Relaxed structures: Ni5GeSi

One point defect at a time was put into Ni5GeSi: Ni vacancy (11-fold site); Ge vacancy; Si-on-Ge antisite. The perfect cell has 28 atoms. Its lattice was held, and the atoms relaxed.

A neutral Ni vacancy (11-fold site) in Ni5GeSi (P4/mmm), 28-atom cell, relaxed in r2SCAN:
27
Lattice="0 7.2355 0 -7.2355 0 0 3.6177 3.6177 6.1356" pbc="T T T"
Ni -3.618 0.01 0.001
Ni -3.618 3.607 0.001
Ge -5.431 5.427 0.015
Ge -1.805 5.427 0.015
Ni 0 0.098 0.059
Ni 0 3.519 0.059
Ni -3.618 1.809 1.71
Ni -5.411 3.618 1.708
Ni -1.824 3.618 1.708
Ni -3.618 5.427 1.729
Ni 0 5.427 1.696
Ni -5.411 7.235 1.708
Ni -1.824 7.235 1.708
Si 0 3.542 2.999
Si 0 7.311 2.999
Si -3.618 3.6 3.086
Si -3.618 7.254 3.086
Ni -1.793 3.607 4.412
Ni 1.793 3.607 4.412
Ni -3.618 5.427 4.415
Ni 0 5.427 4.374
Ni -1.793 7.246 4.412
Ni 1.793 7.246 4.412
Ni -3.618 9.044 4.485
Ni 0 9.044 4.458
Ge -1.801 5.427 6.127
Ge 1.801 5.427 6.127

A neutral Ni vacancy (11-fold site) in Ni5GeSi (P4/mmm), 28-atom cell, relaxed in PBEsol:
27
Lattice="0 7.2075 0 -7.2075 0 0 3.6038 3.6038 6.1434" pbc="T T T"
Ni -3.604 0.016 0
Ni -3.604 3.587 0
Ge -5.412 5.406 0.017
Ge -1.795 5.406 0.017
Ni 0 0.095 0.059
Ni 0 3.509 0.059
Ni -3.604 1.802 1.713
Ni -5.388 3.605 1.709
Ni -1.819 3.605 1.709
Ni -3.604 5.406 1.73
Ni 0 5.406 1.706
Ni -5.388 7.206 1.709
Ni -1.819 7.206 1.709
Si 0 3.509 2.996
Si 0 7.302 2.996
Si -3.604 3.585 3.092
Si -3.604 7.226 3.092
Ni -1.784 3.593 4.417
Ni 1.784 3.593 4.417
Ni -3.604 5.406 4.421
Ni 0 5.406 4.367
Ni -1.784 7.218 4.417
Ni 1.784 7.218 4.417
Ni -3.604 9.009 4.494
Ni 0 9.009 4.477
Ge -1.794 5.406 6.136
Ge 1.794 5.406 6.136

A neutral Ge vacancy in Ni5GeSi (P4/mmm), 28-atom cell, relaxed in r2SCAN:
{"group": "I4/mmm", "cell": {"a": 7.235, "c": 12.271}, "sites": [["Ge", "2a", 0, 0, 0], ["Ge", "4c", 0, 0.5, 0], ["Ni", "8h", 0.248, 0.248, 0.5], ["Ni", "16n", 0, 0.2453, 0.3625], ["Ni", "16n", 0, 0.2508, 0.1387], ["Si", "8f", 0.25, 0.25, 0.25]]}

A neutral Ge vacancy in Ni5GeSi (P4/mmm), 28-atom cell, relaxed in PBEsol:
{"group": "I4/mmm", "cell": {"a": 7.208, "c": 12.287}, "sites": [["Ge", "2a", 0, 0, 0], ["Ge", "4c", 0, 0.5, 0], ["Ni", "8h", 0.2478, 0.2478, 0.5], ["Ni", "16n", 0, 0.2447, 0.3628], ["Ni", "16n", 0, 0.2509, 0.1386], ["Si", "8f", 0.25, 0.25, 0.25]]}

A neutral Si-on-Ge antisite in Ni5GeSi (P4/mmm), 28-atom cell, relaxed in r2SCAN:
{"group": "I4/mmm", "cell": {"a": 7.235, "c": 12.271}, "sites": [["Ge", "2a", 0, 0, 0], ["Ge", "4c", 0, 0.5, 0], ["Ni", "8h", 0.247, 0.247, 0.5], ["Ni", "16n", 0, 0.2464, 0.3618], ["Ni", "16n", 0, 0.2507, 0.1387], ["Si", "2b", 0, 0, 0.5], ["Si", "8f", 0.25, 0.25, 0.25]]}

A neutral Si-on-Ge antisite in Ni5GeSi (P4/mmm), 28-atom cell, relaxed in PBEsol:
{"group": "I4/mmm", "cell": {"a": 7.208, "c": 12.287}, "sites": [["Ge", "2a", 0, 0, 0], ["Ge", "4c", 0, 0.5, 0], ["Ni", "8h", 0.2472, 0.2472, 0.5], ["Ni", "16n", 0, 0.2466, 0.3618], ["Ni", "16n", 0, 0.2507, 0.1387], ["Si", "2b", 0, 0, 0.5], ["Si", "8f", 0.25, 0.25, 0.25]]}
